Crystal record: Mn2Rh3C4 (P63/mmc)

The starting structure is that of Rh5B4 (P63/mmc), with the Rh on one of its sites replaced by Mn, and B replaced by C.

Method
VASP relaxed the atoms and the lattice in PBE, with PBE PAW potentials (C, Mn_pv, Rh_pv), a 520 eV cutoff, Gaussian smearing of 0.1 eV and 10×10×2 k-points along the computed cell's own vectors. The spins are collinear and spin–orbit coupling is left out, so no moment has an orbital part. An atom's moment is the part within a sphere round it, so the atoms' moments needn't add up to the cell's.

Computing times, on virtual CPUs of a shared Intel Xeon server
Method | k-points | Work | Runs | Total CPU time
PBE (VASP) | 10×10×2 | 1 cell of 18 atoms, relaxed | 6 | 3 h
A total includes any relaxation, mostly from another method's geometry, and further runs for band edges, spin states, other properties or references, whose cells and meshes can differ.

The PBE formation energy is against the pure elements, each relaxed by the same method, and has no fitted corrections. In a test on known compounds, such values lay typically 0.05 eV per atom from measured enthalpies, and over 0.18 in one case of ten.

Structure
The crystal is hexagonal (P63/mmc). Its 18-atom cell in POSCAR format:
Mn2Rh3C4
1.0
3.1563 0 0
-1.5782 2.7335 0
0 0 20.4865
C Mn Rh
8 4 6
Direct
0.6667 0.3333 0.1027
0.3333 0.6667 0.6027
0.6667 0.3333 0.3163
0.3333 0.6667 0.6837
0.6667 0.3333 0.1837
0.3333 0.6667 0.8163
0.3333 0.6667 0.8973
0.6667 0.3333 0.3973
0 0 0.8501
0 0 0.6499
0 0 0.3501
0 0 0.1499
0.6667 0.3333 0.9469
0.6667 0.3333 0.5531
0.6667 0.3333 0.75
0.3333 0.6667 0.4469
0.3333 0.6667 0.0531
0.3333 0.6667 0.25

Spin moments in μB, in the same order of atoms:
PBE: 0.00 0.00 0.00 0.00 0.00 0.00 0.00 0.00 0.00 0.00 0.00 0.00 0.00 0.00 0.00 0.00 0.00 0.00

Results
Property | Method and value
Net spin moment of the 18-atom cell | PBE gives 0.01 μB
Formation energy | PBE gives 0.428 eV/atom
Volume | PBE gives 9.82 Å³ per atom

In PBE the state given has no atom with a moment of 0.1 μB or more, and no gap or one of under 0.1 eV. Its spins started with sizes of 4 μB on Mn. The crystal was first relaxed from a start with parallel spins, and two other patterns of signs were then tried at that geometry. Both ended with much the same moments as the first. An order that wasn't tried may lie lower. The relaxation kept the symmetry of the atoms and their starting spins. Any distortions of under 0.02 Å were then averaged out.

As the formation energy is positive, the crystal is unstable against its elements in this method.